Relaxed structures: WRe

The outermost plane of Re on both faces of a (010) film of WRe was replaced by Mn, Mo or Ru. The film has 8 atoms in its cell. They relaxed, at the in-plane lattice that an earlier step gave it.

A (010) film of WRe, about 9 Å thick ({110} on the underlying cubic axes), relaxed in PBE (VASP):
8
Lattice="4.4331 0 0 0 3.1434 0 0 0 19.704" pbc="T T F"
W 0 1.572 6.496
Re 2.217 0 6.604
W 0 0 8.732
Re 2.217 1.572 8.683
Re 2.217 0 11.021
W 0 1.572 10.972
Re 2.217 1.572 13.1
W 0 0 13.208

A (010) film of WRe, about 9 Å thick ({110} on the underlying cubic axes), with Mn for the outermost Re, spin-polarized, relaxed in PBE (VASP):
8
Lattice="4.4331 0 0 0 3.1434 0 0 0 19.7127" pbc="T T F"
Mn 2.217 0 6.591
W 0 1.572 6.618
W 0 0 8.682
Re 2.217 1.572 8.784
Re 2.217 0 10.928
W 0 1.572 11.03
W 0 0 13.095
Mn 2.217 1.572 13.121

A (010) film of WRe, about 9 Å thick ({110} on the underlying cubic axes), with Mo for the outermost Re, relaxed in PBE (VASP):
8
Lattice="4.4331 0 0 0 3.1434 0 0 0 19.7127" pbc="T T F"
Mo 2.217 0 6.49
W 0 1.572 6.602
Re 2.217 1.572 8.674
W 0 0 8.76
Re 2.217 0 11.039
W 0 1.572 10.953
W 0 0 13.111
Mo 2.217 1.572 13.223

A (010) film of WRe, about 9 Å thick ({110} on the underlying cubic axes), with Ru for the outermost Re, relaxed in PBE (VASP):
8
Lattice="4.4331 0 0 0 3.1434 0 0 0 19.7127" pbc="T T F"
Ru 2.217 0 6.582
W 0 1.572 6.551
W 0 0 8.709
Re 2.217 1.572 8.735
Re 2.217 0 10.977
W 0 1.572 11.004
Ru 2.217 1.572 13.131
W 0 0 13.161
